Computed properties of V2CrSi9C12 (P31m)

V2CrSi9C12 was derived from VSi3C4 (P3m1; itself made from SiC by substitution) by replacing 33.3% of the V by Cr in an ordered pattern.

Method
We optimised the atoms and lattice with plane-wave PBEsol in GPAW, keeping the symmetry. We then ran r2SCAN (VASP) on the result. For comparison we relaxed it with the machine-learned potential SevenNet-0.

Computing times, on virtual CPUs of a shared server
Method | k-points | One run
PBEsol (GPAW) | 7×7×3 | 3.8 min on 8 CPUs
r2SCAN (VASP) | 7×7×3 | not given
SevenNet-0 | n/a | under 1 s on 1 CPU
One run is the wall time to compute the 24-atom cell from scratch, at fixed geometry with those k-points, plus any analysis of its bands, orbitals and charges, which differs between methods.

The formation energy's elemental references include diamond-cubic C. The spins were started parallel, and another order may lie lower.

Structure
{"space_group": "P31m (No. 157)", "abc_angstrom": [5.367, 5.367, 10.272], "angles": [90, 90, 120], "sites": [["C", "3c", 0, 0.6664, 0.2525], ["C", "3c", 0, 0.3311, 0.7418], ["C", "1a", 0, 0, 0.4968], ["C", "2b", 0.3333, 0.6667, 0.4976], ["C", "1a", 0, 0, 0.009], ["C", "2b", 0.3333, 0.6667, 0.0077], ["Si", "3c", 0, 0.6672, 0.0654], ["Si", "3c", 0, 0.3325, 0.558], ["Si", "1a", 0, 0, 0.311], ["Si", "2b", 0.3333, 0.6667, 0.3115], ["Cr", "1a", 0, 0, 0.8151], ["V", "2b", 0.3333, 0.6667, 0.8129]]}

Properties
Property | Method and value
Formation energy (eV/atom) | SevenNet-0 gives −0.146
Spin moment per atom (μB) | PBEsol gives 0.16, r2SCAN gives 0.17
Volume per atom (Å³) | PBEsol gives 10.68, SevenNet-0 gives 10.52
Bulk modulus (GPa) | SevenNet-0 gives 198

It has no band gap in PBEsol, and the states at the Fermi level are mainly V d and Cr d. Local-orbital PBE in the program CP2K has no result, as it failed a test of convergence.

Stability
At 0 K, SevenNet-0 finds no imaginary vibration at the zone centre.